Tetragonal MgSnZn2O4 from first principles

The starting structure is that of SnO (P4/nmm), with 1/2 of the Sn replaced by Zn and 1/4 of the Sn replaced by Mg in one ordered arrangement.

How was it computed?
r2SCAN+D3(BJ): meta-GGA DFT (VASP), gave the structure
HSE06: hybrid DFT (VASP), at the r2SCAN+D3(BJ) geometry
rev-vdW-DF2: plane-wave DFT (VASP), relaxed for itself
LAK: meta-GGA DFT (VASP), at the r2SCAN+D3(BJ) geometry

Computing times, on virtual CPUs of a shared Intel Xeon server
Method | k-points | One run
r2SCAN+D3(BJ) (VASP) | 10×10×5 | not given
r2SCAN+D3(BJ) (GPAW) | 10×10×5 | 9.5 min on 8 CPUs
rev-vdW-DF2 (VASP) | 10×10×5 | not given
LAK (VASP) | 10×10×5 | not given
HSE06 (VASP) | 5×5×3 | not given
One run is the wall time to compute the 8-atom cell from scratch, at fixed geometry with those k-points, plus any analysis of its bands, orbitals and charges, which differs between methods.

A machine-learned potential finds that this structure, once disturbed, distorts and gains at least 208 meV per atom.

Where are the atoms?
The crystal is tetragonal (P4mm). Its primitive cell in POSCAR format:
MgSnZn2O4
1.0
3.9055 0 0
0 3.9055 0
0 0 7.7081
O Mg Zn Sn
4 1 2 1
Direct
0.5 0 0.042
0 0.5 0.042
0.5 0 0.4699
0 0.5 0.4699
0 0 0.105
0.5 0.5 0.4424
0 0 0.5243
0.5 0.5 0.9043

Mg has 4 O at 2.01 Å; Zn has 4 O at 1.96 to 2.00 Å; Sn has 4 O at 2.22 Å.

What does the calculation predict?
Property | Method and value
Band gap (eV) | r2SCAN+D3(BJ) gives 0.55, HSE06 gives 1.61, rev-vdW-DF2 gives 0.21, LAK gives 0.65
Formation energy (eV/atom) | r2SCAN+D3(BJ) gives −1.592, rev-vdW-DF2 gives −1.548
Volume per atom (Å³) | r2SCAN+D3(BJ) gives 14.70, rev-vdW-DF2 gives 15.13
Harmonic-mean electron mass (m_e) | r2SCAN+D3(BJ) gives 0.272

In r2SCAN+D3(BJ) the gap is indirect; the valence edge is mainly O p and Zn d; the conduction edge is mainly Zn s and O s.